Crystal record: Ga6Al2P7As (P3m1)

The starting structure is that of GaP (P6_3mc), with 1/4 of the Ga replaced by Al and 1/8 of the P replaced by As in one ordered arrangement.

We optimised the atoms and lattice with plane-wave r2SCAN in VASP, keeping the symmetry. We then ran the hybrid HSE06@PBE (GPAW) on the result. For comparison we relaxed it with PBEsol (VASP).

Computing times, on virtual CPUs of a shared Intel Xeon server
Method | k-points | One run
r2SCAN (VASP) | 8×8×1 | not given
PBEsol (VASP) | 8×8×1 | not given
rSCAN (GPAW) | 8×8×1 | 2.4 min on 2 CPUs
HSE06@PBE (GPAW) | 4×4×1 | 1.7 min on 2 CPUs
One run is the wall time to compute the 16-atom cell from scratch, at fixed geometry with those k-points, plus any analysis of its bands, orbitals and charges, which differs between methods.

The formation energy's elemental references include orthorhombic P.

Method | Band gap (eV) | Formation energy (eV/atom) | Volume per atom (Å³) | Harmonic-mean electron mass (m_e)
r2SCAN | 1.61 | −0.550 | 20.59 | 0.299
HSE06@PBE | 2.01 | n/a | n/a | n/a
PBEsol | 1.17 | −0.418 | 20.47 | 0.288

In r2SCAN the valence edge is mainly P p and As p. The tight-binding model GFN1-xTB disagrees on the volume per atom, giving 22.31 Å³.

At 0 K, the machine-learned potential PET-OMat-S finds no imaginary vibration in a supercell of 64 atoms.

The crystal is trigonal (P3m1). Its primitive cell in POSCAR format:
Ga6Al2P7As
1.0
-1.9319 3.3462 0
-1.9319 -3.3462 0
0 0 25.4818
Al P Ga As
2 7 6 1
Direct
0.3333 0.6667 0.9971
0 0 0.6247
0 0 0.7798
0.3333 0.6667 0.904
0 0 0.5315
0.3333 0.6667 0.6556
0 0 0.2831
0.3333 0.6667 0.4072
0.3333 0.6667 0.159
0 0 0.8728
0.3333 0.6667 0.7487
0 0 0.3762
0.3333 0.6667 0.5002
0 0 0.1282
0.3333 0.6667 0.252
0 0 0.032